Hexagonal TaV2N3 from first principles

TaV2N3 was built from TaNb2N3 (P-6m2; itself made from NbN by substitution) by replacing Nb by V.

Quantum ESPRESSO relaxed the cell in PBEsol, with GBRV 1.5 ultrasoft PBEsol pseudopotentials, cutoffs of 50 Ry for the orbitals and 400 Ry for the density, and Gaussian smearing of 0.1 eV. A copy was also relaxed with the machine-learned potential PET-OMat-S.

Computing times, on virtual CPUs of a shared server
Method | k-points | One run
PBEsol (Quantum ESPRESSO) | 15×15×5 | 90 s on 2 CPUs
PET-OMat-S | n/a | under 1 s on 1 CPU
One run is the wall time to compute the 6-atom cell from scratch, at fixed geometry with those k-points, plus any analysis of its bands, orbitals and charges, which differs between methods.

The crystal is hexagonal (P-6m2). Its primitive cell in fractional coordinates:
a, b, c = 2.799, 2.799, 8.114 Å; α, β, γ = 90°, 90°, 120°
N 0.3333 0.6667 0.6805
N 0.3333 0.6667 0
N 0.3333 0.6667 0.3195
V 0.6667 0.3333 0.8403
V 0.6667 0.3333 0.1597
Ta 0.6667 0.3333 0.5

Formation energy (eV/atom): PBEsol gives −1.334, PET-OMat-S gives −1.167
Volume per atom (Å³): PBEsol gives 9.18, PET-OMat-S gives 9.45
Bulk modulus (GPa): PET-OMat-S gives 338

It has no band gap in PBEsol, and the states at the Fermi level are mainly V d and Ta d.

At 0 K, PET-OMat-S finds no imaginary vibration in a supercell of 24 atoms.